Relaxed structures: CaMgBi

In CaMgBi, every Mg atom was replaced by Li, Zn or Cd. Each began in the structure of CaMgBi, and the atoms and the lattice relaxed within its symmetry.

CaMgBi (I4/mmm), relaxed in BEEF-vdW (VASP):
{"group": "I4/mmm", "cell": {"a": 4.599, "c": 16.624}, "sites": [["Bi", "4e", 0, 0, 0.3651], ["Ca", "4e", 0, 0, 0.164], ["Mg", "4c", 0, 0.5, 0]]}

CaMgBi (I4/mmm), relaxed in optB86b-vdW (VASP):
{"group": "I4/mmm", "cell": {"a": 4.519, "c": 16.35}, "sites": [["Bi", "4e", 0, 0, 0.3651], ["Ca", "4e", 0, 0, 0.166], ["Mg", "4c", 0, 0.5, 0]]}

CaMgBi (I4/mmm), relaxed in HSE06 (our DFT code):
{"group": "I4/mmm", "cell": {"a": 4.546, "c": 16.438}, "sites": [["Bi", "4e", 0, 0, 0.3672], ["Ca", "4e", 0, 0, 0.1663], ["Mg", "4c", 0, 0.5, 0]]}

CaMgBi (I4/mmm), relaxed in HSE12+SOC (our DFT code):
{"group": "I4/mmm", "cell": {"a": 4.543, "c": 16.43}, "sites": [["Bi", "4e", 0, 0, 0.3663], ["Ca", "4e", 0, 0, 0.1658], ["Mg", "4c", 0, 0.5, 0]]}

CaLiBi (I4/mmm), relaxed in PBEsol (our DFT code):
{"group": "I4/mmm", "cell": {"a": 4.446, "c": 16.326}, "sites": [["Bi", "4e", 0, 0, 0.3765], ["Ca", "4e", 0, 0, 0.1736], ["Li", "4c", 0, 0.5, 0]]}

CaLiBi (I4/mmm), relaxed in optB86b-vdW (VASP):
{"group": "I4/mmm", "cell": {"a": 4.466, "c": 16.384}, "sites": [["Bi", "4e", 0, 0, 0.376], ["Ca", "4e", 0, 0, 0.1738], ["Li", "4c", 0, 0.5, 0]]}

CaLiBi (I4/mmm), relaxed in HSE06 (our DFT code):
{"group": "I4/mmm", "cell": {"a": 4.501, "c": 16.488}, "sites": [["Bi", "4e", 0, 0, 0.3768], ["Ca", "4e", 0, 0, 0.1743], ["Li", "4c", 0, 0.5, 0]]}

CaLiBi (I4/mmm), relaxed in HSE12+SOC (our DFT code):
{"group": "I4/mmm", "cell": {"a": 4.496, "c": 16.478}, "sites": [["Bi", "4e", 0, 0, 0.3764], ["Ca", "4e", 0, 0, 0.1737], ["Li", "4c", 0, 0.5, 0]]}

CaZnBi (I4/mmm), unstable to distortion according to a learned potential, relaxed in PBEsol (our DFT code):
{"group": "I4/mmm", "cell": {"a": 4.402, "c": 15.588}, "sites": [["Bi", "4e", 0, 0, 0.365], ["Ca", "4e", 0, 0, 0.1563], ["Zn", "4c", 0, 0.5, 0]]}

CaZnBi (I4/mmm), unstable to distortion according to a learned potential, relaxed in optB86b-vdW (VASP):
{"group": "I4/mmm", "cell": {"a": 4.439, "c": 15.713}, "sites": [["Bi", "4e", 0, 0, 0.3622], ["Ca", "4e", 0, 0, 0.1552], ["Zn", "4c", 0, 0.5, 0]]}

CaZnBi (I4/mmm), unstable to distortion according to a learned potential, relaxed in HSE06 (our DFT code):
{"group": "I4/mmm", "cell": {"a": 4.45, "c": 15.962}, "sites": [["Bi", "4e", 0, 0, 0.3661], ["Ca", "4e", 0, 0, 0.1589], ["Zn", "4c", 0, 0.5, 0]]}

CaZnBi (I4/mmm), unstable to distortion according to a learned potential, relaxed in HSE12+SOC (our DFT code):
{"group": "I4/mmm", "cell": {"a": 4.454, "c": 15.979}, "sites": [["Bi", "4e", 0, 0, 0.3642], ["Ca", "4e", 0, 0, 0.1571], ["Zn", "4c", 0, 0.5, 0]]}

CaCdBi (I4/mmm), relaxed in PBEsol (our DFT code):
{"group": "I4/mmm", "cell": {"a": 4.483, "c": 16.369}, "sites": [["Bi", "4e", 0, 0, 0.3583], ["Ca", "4e", 0, 0, 0.1604], ["Cd", "4c", 0, 0.5, 0]]}

CaCdBi (I4/mmm), relaxed in BEEF-vdW (VASP):
{"group": "I4/mmm", "cell": {"a": 4.614, "c": 16.958}, "sites": [["Bi", "4e", 0, 0, 0.3556], ["Ca", "4e", 0, 0, 0.1588], ["Cd", "4c", 0, 0.5, 0]]}

CaCdBi (I4/mmm), relaxed in optB86b-vdW (VASP):
{"group": "I4/mmm", "cell": {"a": 4.511, "c": 16.504}, "sites": [["Bi", "4e", 0, 0, 0.3562], ["Ca", "4e", 0, 0, 0.1596], ["Cd", "4c", 0, 0.5, 0]]}

CaCdBi (I4/mmm), relaxed in HSE06 (our DFT code):
{"group": "I4/mmm", "cell": {"a": 4.537, "c": 16.707}, "sites": [["Bi", "4e", 0, 0, 0.3599], ["Ca", "4e", 0, 0, 0.1628], ["Cd", "4c", 0, 0.5, 0]]}

CaCdBi (I4/mmm), relaxed in HSE12+SOC (our DFT code):
{"group": "I4/mmm", "cell": {"a": 4.533, "c": 16.75}, "sites": [["Bi", "4e", 0, 0, 0.3582], ["Ca", "4e", 0, 0, 0.1615], ["Cd", "4c", 0, 0.5, 0]]}

CaLiBi (I4/mmm), held on the lattice of CaMgBi, relaxed in r2SCAN (our DFT code):
{"group": "I4/mmm", "cell": {"a": 4.542, "c": 16.415}, "sites": [["Bi", "4e", 0, 0, 0.3756], ["Ca", "4e", 0, 0, 0.1743], ["Li", "4c", 0, 0.5, 0]]}

CaLiBi (I4/mmm), held on the lattice of CaMgBi, relaxed in PBEsol (our DFT code):
{"group": "I4/mmm", "cell": {"a": 4.503, "c": 16.308}, "sites": [["Bi", "4e", 0, 0, 0.3761], ["Ca", "4e", 0, 0, 0.1734], ["Li", "4c", 0, 0.5, 0]]}

CaLiBi (I4/mmm), held on the lattice of CaMgBi, relaxed in optB86b-vdW (VASP):
{"group": "I4/mmm", "cell": {"a": 4.519, "c": 16.349}, "sites": [["Bi", "4e", 0, 0, 0.3757], ["Ca", "4e", 0, 0, 0.1735], ["Li", "4c", 0, 0.5, 0]]}

CaLiBi (I4/mmm), held on the lattice of CaMgBi, relaxed in HSE06 (our DFT code):
{"group": "I4/mmm", "cell": {"a": 4.547, "c": 16.439}, "sites": [["Bi", "4e", 0, 0, 0.3765], ["Ca", "4e", 0, 0, 0.1742], ["Li", "4c", 0, 0.5, 0]]}

CaLiBi (I4/mmm), held on the lattice of CaMgBi, relaxed in HSE12+SOC (our DFT code):
{"group": "I4/mmm", "cell": {"a": 4.543, "c": 16.43}, "sites": [["Bi", "4e", 0, 0, 0.376], ["Ca", "4e", 0, 0, 0.1736], ["Li", "4c", 0, 0.5, 0]]}
